Computed properties of BeZn4Se4Te (R3m)

This crystal was modelled from CdZn4Se4Te (R3m; itself made from CdZn4Se5 by substitution) by replacing Cd by Be.

How was it computed?
VASP relaxed the cell in r2SCAN, with PBE PAW potentials (Be, Zn, Se, Te), a 450 eV cutoff, Gaussian smearing of 0.02 eV. That geometry also served for the hybrid HSE06 (VASP). A copy was also relaxed with PBEsol (VASP).

Computing times, on virtual CPUs of a shared Intel Xeon server
Method | k-points | One run
r2SCAN (VASP) | 7×7×7 | 5.8 min on 6 CPUs
PBEsol (VASP) | 7×7×7 | 5.2 min on 1 CPU
rMS-RPBEl (VASP) | 7×7×7 | 11 min on 2 CPUs
HSE06 (VASP) | 4×4×4 | 14 min on 16 CPUs
One run is the wall time to compute the 10-atom cell from scratch, at fixed geometry with those k-points, plus any analysis of its bands, orbitals and charges, which differs between methods.

Spin-orbit coupling is left out of the properties listed below, though the crystal holds Te.

Where are the atoms?
data_BeZn4Se4Te
_symmetry_space_group_name_H-M 'R3m'
_symmetry_Int_Tables_number 160
_cell_length_a 4.007
_cell_length_b 4.007
_cell_length_c 48.994
_cell_angle_alpha 90
_cell_angle_beta 90
_cell_angle_gamma 120
loop_
_atom_site_label
_atom_site_fract_x
_atom_site_fract_y
_atom_site_fract_z
Zn1 0 0 0.399
Zn2 0 0 0.7991
Zn3 0 0 0.1993
Zn4 0 0 0.5995
Se1 0 0 0.0489
Se2 0 0 0.449
Se3 0 0 0.8491
Se4 0 0 0.2493
Be1 0 0 0.0034
Te1 0 0 0.6533

What does the calculation predict?
Band gap (eV): r2SCAN gives 1.77, HSE06 gives 2.26, PBEsol gives 1.22
Formation energy (eV/atom): r2SCAN gives −0.779, PBEsol gives −0.610
Volume per atom (Å³): r2SCAN gives 22.71, PBEsol gives 22.33
Harmonic-mean electron mass (m_e): r2SCAN gives 0.140, PBEsol gives 0.109

In r2SCAN the gap is direct; the valence edge is mainly Te p and Se p; the conduction edge is mainly Zn s and Se s.

What is known of its stability?
At 0 K, the machine-learned potential MACE-MPA-0+D3(BJ) finds no imaginary vibration in a supercell of 40 atoms.